Relaxed structures: WMoSe4

In WMoSe4, one Se atom in 24 (site 2 of 4) was replaced by P, Br or Sb. All runs used one cell of 36 atoms, in which the atoms and the lattice relaxed.

P substituting for Se (site 2 of 4) in WMoSe4 (P-3m1), 1 in 24, spin-polarized, relaxed in PBE+D3(BJ) (VASP):
{"group": "P31m", "cell": {"a": 5.682, "c": 25.234}, "sites": [["Mo", "1a", 0, 0, 0.6262], ["Mo", "2b", "1/3", "2/3", 0.6261], ["Mo", "3c", 0, 0.6667, 0.3746], ["P", "1a", 0, 0, 0.9394], ["Se", "1a", 0, 0, 0.3082], ["Se", "1a", 0, 0, 0.4409], ["Se", "1a", 0, 0, 0.8095], ["Se", "2b", "1/3", "2/3", 0.3083], ["Se", "2b", "1/3", "2/3", 0.4409], ["Se", "2b", "1/3", "2/3", 0.8112], ["Se", "2b", "1/3", "2/3", 0.9435], ["Se", "3c", 0, 0.6661, 0.1892], ["Se", "3c", 0, 0.6664, 0.6925], ["Se", "3c", 0, 0.6668, 0.5598], ["Se", "3c", 0, 0.6689, 0.0556], ["W", "1a", 0, 0, 0.1227], ["W", "2b", "1/3", "2/3", 0.1222], ["W", "3c", 0, 0.6729, 0.8777]]}

Br substituting for Se (site 2 of 4) in WMoSe4 (P-3m1), 1 in 24, relaxed in PBE+D3(BJ) (VASP):
{"group": "P31m", "cell": {"a": 5.671, "c": 25.57}, "sites": [["Br", "1a", 0, 0, 0.9415], ["Mo", "1a", 0, 0, 0.6241], ["Mo", "2b", "1/3", "2/3", 0.6243], ["Mo", "3c", 0, 0.6665, 0.3755], ["Se", "1a", 0, 0, 0.3099], ["Se", "1a", 0, 0, 0.4411], ["Se", "1a", 0, 0, 0.8106], ["Se", "2b", "1/3", "2/3", 0.3099], ["Se", "2b", "1/3", "2/3", 0.4411], ["Se", "2b", "1/3", "2/3", 0.8057], ["Se", "2b", "1/3", "2/3", 0.9422], ["Se", "3c", 0, 0.6663, 0.5586], ["Se", "3c", 0, 0.6664, 0.1921], ["Se", "3c", 0, 0.6667, 0.0599], ["Se", "3c", 0, 0.6672, 0.6899], ["W", "1a", 0, 0, 0.126], ["W", "2b", "1/3", "2/3", 0.1259], ["W", "3c", 0, 0.6477, 0.8737]]}

Sb substituting for Se (site 2 of 4) in WMoSe4 (P-3m1), 1 in 24, spin-polarized, relaxed in PBE+D3(BJ) (VASP):
{"group": "P31m", "cell": {"a": 5.693, "c": 25.531}, "sites": [["Mo", "1a", 0, 0, 0.6243], ["Mo", "2b", "1/3", "2/3", 0.6244], ["Mo", "3c", 0, 0.6667, 0.3756], ["Sb", "1a", 0, 0, 0.9497], ["Se", "1a", 0, 0, 0.3101], ["Se", "1a", 0, 0, 0.4411], ["Se", "1a", 0, 0, 0.8083], ["Se", "2b", "1/3", "2/3", 0.3101], ["Se", "2b", "1/3", "2/3", 0.4411], ["Se", "2b", "1/3", "2/3", 0.8063], ["Se", "2b", "1/3", "2/3", 0.9389], ["Se", "3c", 0, 0.6665, 0.06], ["Se", "3c", 0, 0.6666, 0.5589], ["Se", "3c", 0, 0.667, 0.1919], ["Se", "3c", 0, 0.667, 0.6899], ["W", "1a", 0, 0, 0.1258], ["W", "2b", "1/3", "2/3", 0.126], ["W", "3c", 0, 0.6635, 0.8728]]}
